Relaxed structures: V6SnGe

One point defect at a time was put into V6SnGe: Ge vacancy; Sn vacancy. The perfect cell has 32 atoms. Its lattice was held, and the atoms relaxed.

V6SnGe (Pm-3), relaxed in BEEF-vdW (VASP):
{"group": "Pm-3", "cell": {"a": 4.868}, "sites": [["Ge", "1b", 0.5, 0.5, 0.5], ["Sn", "1a", 0, 0, 0], ["V", "6g", 0, 0.2624, 0.5]]}

V6SnGe (Pm-3), relaxed in r2SCAN+rVV10 (our DFT code):
{"group": "Pm-3", "cell": {"a": 4.825}, "sites": [["Ge", "1b", 0.5, 0.5, 0.5], ["Sn", "1a", 0, 0, 0], ["V", "6g", 0, 0.262, 0.5]]}

A neutral Ge vacancy in V6SnGe (Pm-3), 32-atom cell, relaxed in r2SCAN (our DFT code):
{"group": "Im-3", "cell": {"a": 9.676}, "sites": [["Ge", "6b", 0, 0, 0.5], ["Sn", "8c", 0.25, 0.25, 0.25], ["V", "24g", 0, 0.248, 0.3788], ["V", "24g", 0, 0.2571, 0.1148]]}

A neutral Ge vacancy in V6SnGe (Pm-3), 32-atom cell, relaxed in PBEsol (our DFT code):
{"group": "Im-3", "cell": {"a": 9.609}, "sites": [["Ge", "6b", 0, 0, 0.5], ["Sn", "8c", 0.25, 0.25, 0.25], ["V", "24g", 0, 0.2491, 0.3793], ["V", "24g", 0, 0.2544, 0.1122]]}

A neutral Ge vacancy in V6SnGe (Pm-3), 32-atom cell, relaxed in BEEF-vdW (VASP):
{"group": "Im-3", "cell": {"a": 9.736}, "sites": [["Ge", "6b", 0, 0, 0.5], ["Sn", "8c", 0.25, 0.25, 0.25], ["V", "24g", 0, 0.2482, 0.3789], ["V", "24g", 0, 0.2556, 0.1156]]}

A neutral Ge vacancy in V6SnGe (Pm-3), 32-atom cell, relaxed in r2SCAN+rVV10 (our DFT code):
{"group": "Im-3", "cell": {"a": 9.65}, "sites": [["Ge", "6b", 0, 0, 0.5], ["Sn", "8c", 0.25, 0.25, 0.25], ["V", "24g", 0, 0.2476, 0.3783], ["V", "24g", 0, 0.2573, 0.1149]]}

A neutral Sn vacancy in V6SnGe (Pm-3), 32-atom cell, relaxed in r2SCAN (our DFT code):
{"group": "Im-3", "cell": {"a": 9.676}, "sites": [["Ge", "8c", 0.25, 0.25, 0.25], ["Sn", "6b", 0, 0, 0.5], ["V", "24g", 0, 0.1271, 0.2409], ["V", "24g", 0, 0.3671, 0.2502]]}

A neutral Sn vacancy in V6SnGe (Pm-3), 32-atom cell, relaxed in PBEsol (our DFT code):
{"group": "Im-3", "cell": {"a": 9.609}, "sites": [["Ge", "8c", 0.25, 0.25, 0.25], ["Sn", "6b", 0, 0, 0.5], ["V", "24g", 0, 0.1284, 0.2409], ["V", "24g", 0, 0.3663, 0.2501]]}

A neutral Sn vacancy in V6SnGe (Pm-3), 32-atom cell, relaxed in BEEF-vdW (VASP):
{"group": "Im-3", "cell": {"a": 9.736}, "sites": [["Ge", "8c", 0.25, 0.25, 0.25], ["Sn", "6b", 0, 0, 0.5], ["V", "24g", 0, 0.1274, 0.24], ["V", "24g", 0, 0.3674, 0.2503]]}

A neutral Sn vacancy in V6SnGe (Pm-3), 32-atom cell, relaxed in r2SCAN+rVV10 (our DFT code):
{"group": "Im-3", "cell": {"a": 9.65}, "sites": [["Ge", "8c", 0.25, 0.25, 0.25], ["Sn", "6b", 0, 0, 0.5], ["V", "24g", 0, 0.1265, 0.2406], ["V", "24g", 0, 0.3672, 0.2502]]}
